Relaxed structures: In4Al3P6As

In In4Al3P6As, one In atom in 12 (site 1 of 4) was replaced by Ge, Sn or Hg. All runs used one cell of 42 atoms, in which the atoms and the lattice relaxed.

Ge substituting for In (site 1 of 4) in In4Al3P6As (R3m), 1 in 12, spin-polarized, relaxed in PBEsol (doubtful):
42
Lattice="6.0602 3.4984 -0.0045 0 6.9969 -0.009 0 -2.3619 23.1815" pbc="T T T"
P 1.93 1.118 0.706
P 4.131 4.616 0.702
P 0 4.765 0.7
In 1.998 1.144 3.258
In 4.062 4.643 3.253
In 0 4.675 3.253
P 0 2.338 4.173
P 4.026 2.315 4.168
P 2.035 5.813 4.164
In 0 2.323 6.717
In 4.039 2.32 6.713
In 2.021 5.818 6.709
P 0 -0.011 7.631
P 2.021 3.488 7.631
P 4.039 6.986 7.626
In 0 -0.019 10.169
In 2.02 3.48 10.166
In 4.04 6.978 10.162
P 2.02 1.148 11.084
P 0 4.646 11.08
P 4.041 4.646 11.08
Al 2.02 1.149 13.441
Al 0 4.648 13.438
Al 4.04 4.647 13.437
P 0 2.314 14.14
P 4.039 2.315 14.14
P 2.021 5.813 14.135
Al 0 2.314 16.511
Al 4.039 2.314 16.511
Al 2.021 5.812 16.507
P 0 -0.024 17.222
P 2.015 3.481 17.219
P 4.045 6.98 17.215
Al 0 -0.024 19.586
Al 2.012 3.487 19.583
Al 4.048 6.985 19.579
As 2.02 1.15 20.365
As 4.04 4.648 20.36
As 0 4.65 20.449
In 2.022 1.135 22.978
Ge 0 4.633 23.01
In 4.038 4.633 22.974

Sn substituting for In (site 1 of 4) in In4Al3P6As (R3m), 1 in 12, relaxed in r2SCAN:
42
Lattice="6.0921 3.5219 -0.0079 0 7.0437 -0.0158 0 -2.4 23.4226" pbc="T T T"
P 2.035 1.175 0.779
P 0 4.664 0.791
P 4.057 4.697 0.771
In 2.029 1.144 3.344
In 4.063 4.666 3.336
In 0 4.656 3.352
P 2.03 5.844 4.247
P 0 2.31 4.267
P 4.062 2.322 4.255
In 0 2.311 6.823
In 4.065 2.32 6.814
In 2.028 5.842 6.806
P 0 -0.03 7.748
P 2.032 3.495 7.726
P 4.061 7.017 7.718
In 0 -0.034 10.295
In 2.032 3.488 10.276
In 4.06 7.01 10.268
P 2.032 1.144 11.204
P 0 4.662 11.191
P 4.06 4.666 11.196
Al 0 4.67 13.548
Al 2.032 1.149 13.563
Al 4.061 4.671 13.556
P 0 2.328 14.265
P 4.064 2.324 14.267
P 2.028 5.845 14.259
Al 0 2.329 16.639
Al 4.065 2.321 16.642
Al 2.027 5.843 16.634
P 4.054 7.016 17.349
P 0 -0.012 17.361
P 2.038 3.494 17.357
Al 0 0.004 19.727
Al 2.044 3.503 19.724
Al 4.048 7.025 19.716
As 0 4.691 20.454
As 2.03 1.162 20.563
As 4.062 4.684 20.555
In 2.031 1.114 23.211
Sn 0 4.618 23.198
In 4.061 4.636 23.203

Sn substituting for In (site 1 of 4) in In4Al3P6As (R3m), 1 in 12, relaxed in PBEsol:
42
Lattice="6.0789 3.5144 -0.0023 0 7.0288 -0.0046 0 -2.3583 23.227" pbc="T T T"
P 2.035 1.18 0.757
P 0 4.682 0.755
P 4.044 4.694 0.755
In 2.02 1.161 3.316
In 0 4.686 3.314
In 4.059 4.675 3.314
P 0 2.342 4.214
P 4.049 2.336 4.214
P 2.03 5.85 4.212
In 0 2.334 6.766
In 4.054 2.335 6.766
In 2.025 5.85 6.763
P 0 -0.006 7.671
P 2.026 3.508 7.666
P 4.052 7.023 7.664
In 0 -0.013 10.215
In 2.026 3.501 10.209
In 4.052 7.016 10.207
P 2.027 1.161 11.114
P 0 4.674 11.11
P 4.052 4.675 11.111
Al 2.026 1.161 13.475
Al 0 4.675 13.471
Al 4.052 4.676 13.473
P 0 2.334 14.156
P 4.053 2.334 14.155
P 2.026 5.849 14.153
Al 0 2.334 16.525
Al 4.053 2.333 16.524
Al 2.026 5.848 16.522
P 0 -0.007 17.218
P 2.026 3.507 17.217
P 4.052 7.022 17.215
Al 0 0.009 19.573
Al 2.041 3.496 19.571
Al 4.038 7.01 19.569
As 0 4.679 20.347
As 2.027 1.163 20.384
As 4.052 4.678 20.382
In 2.026 1.158 22.999
Sn 0 4.673 23.019
In 4.053 4.672 22.997

Hg substituting for In (site 1 of 4) in In4Al3P6As (R3m), 1 in 12, relaxed in r2SCAN:
42
Lattice="6.0817 3.5118 0.0001 0 7.0236 0.0003 0 -2.3403 23.3419" pbc="T T T"
P 2.015 1.163 0.754
P 0 4.695 0.754
P 4.066 4.675 0.754
In 2.034 1.175 3.282
In 0 4.674 3.282
In 4.047 4.687 3.282
P 0 2.334 4.231
P 4.061 2.345 4.231
P 2.021 5.857 4.231
In 0 2.34 6.774
In 4.056 2.342 6.774
In 2.026 5.854 6.774
P 0 0 7.705
P 2.027 3.512 7.7
P 4.054 7.024 7.701
In 0 0.001 10.248
In 2.028 3.512 10.245
In 4.054 7.024 10.245
P 2.028 1.172 11.17
P 0 4.683 11.167
P 4.054 4.683 11.17
Al 2.027 1.171 13.53
Al 0 4.683 13.528
Al 4.054 4.683 13.53
P 0 2.343 14.238
P 4.056 2.341 14.238
P 2.026 5.853 14.238
Al 0 2.345 16.618
Al 4.057 2.341 16.618
Al 2.025 5.852 16.618
P 0 0.007 17.331
P 2.032 3.51 17.332
P 4.05 7.022 17.332
Al 0 -0.011 19.714
Al 2.017 3.518 19.714
Al 4.064 7.03 19.714
As 2.027 1.171 20.515
As 0 4.683 20.491
As 4.054 4.683 20.516
Hg 0 4.682 23.098
In 2.027 1.171 23.153
In 4.054 4.683 23.153

Hg substituting for In (site 1 of 4) in In4Al3P6As (R3m), 1 in 12, relaxed in PBEsol:
42
Lattice="6.063 3.5012 0.0002 0 7.0024 0.0003 0 -2.333 23.235" pbc="T T T"
P 2.003 1.156 0.749
P 0 4.689 0.748
P 4.06 4.657 0.749
In 2.029 1.172 3.265
In 0 4.659 3.265
In 4.034 4.674 3.265
P 0 2.327 4.209
P 4.049 2.339 4.209
P 2.014 5.84 4.209
In 0 2.333 6.739
In 4.044 2.335 6.739
In 2.019 5.836 6.739
P 0 0 7.665
P 2.021 3.501 7.66
P 4.042 7.003 7.66
In 0 0.001 10.196
In 2.021 3.502 10.193
In 4.042 7.003 10.193
P 2.022 1.168 11.11
P 0 4.669 11.108
P 4.041 4.67 11.111
Al 2.021 1.168 13.469
Al 0 4.669 13.466
Al 4.042 4.669 13.469
P 0 2.336 14.167
P 4.043 2.334 14.167
P 2.02 5.835 14.167
Al 0 2.338 16.545
Al 4.045 2.333 16.545
Al 2.018 5.835 16.545
P 0 0.006 17.249
P 2.026 3.499 17.249
P 4.037 7.001 17.25
Al 0 -0.012 19.629
Al 2.01 3.508 19.629
Al 4.053 7.01 19.629
As 2.021 1.168 20.43
As 0 4.669 20.42
As 4.042 4.669 20.43
Hg 0 4.668 23.014
In 2.021 1.167 23.059
In 4.042 4.668 23.059
